Relaxed structures: Ba2HfZrO6

Biaxial strain was applied to Ba2HfZrO6 in the (001) plane. Positive strain is tensile. The atoms and the rest of the lattice relaxed, so that the only stress is the imposed one.

Ba2HfZrO6 (Fm-3m), -2% biaxial strain in the (001) plane, relaxed in PBEsol (VASP):
{"group": "I4/mmm", "cell": {"a": 5.783, "c": 8.436}, "sites": [["Ba", "4d", 0, 0.5, 0.25], ["Hf", "2b", 0, 0, 0.5], ["O", "4e", 0, 0, 0.2515], ["O", "8h", 0.249, 0.249, 0.5], ["Zr", "2a", 0, 0, 0]]}

Ba2HfZrO6 (Fm-3m), -3% biaxial strain in the (001) plane, relaxed in PBEsol (VASP):
{"group": "I4/mmm", "cell": {"a": 5.724, "c": 8.485}, "sites": [["Ba", "4d", 0, 0.5, 0.25], ["Hf", "2b", 0, 0, 0.5], ["O", "4e", 0, 0, 0.2517], ["O", "8h", 0.2491, 0.2491, 0.5], ["Zr", "2a", 0, 0, 0]]}

Ba2HfZrO6 (Fm-3m), -3% biaxial strain in the (001) plane, other dimensions held, relaxed in PBEsol (VASP):
{"group": "I4/mmm", "cell": {"a": 5.724, "c": 8.345}, "sites": [["Ba", "4d", 0, 0.5, 0.25], ["Hf", "2b", 0, 0, 0.5], ["O", "4e", 0, 0, 0.2514], ["O", "8h", 0.249, 0.249, 0.5], ["Zr", "2a", 0, 0, 0]]}
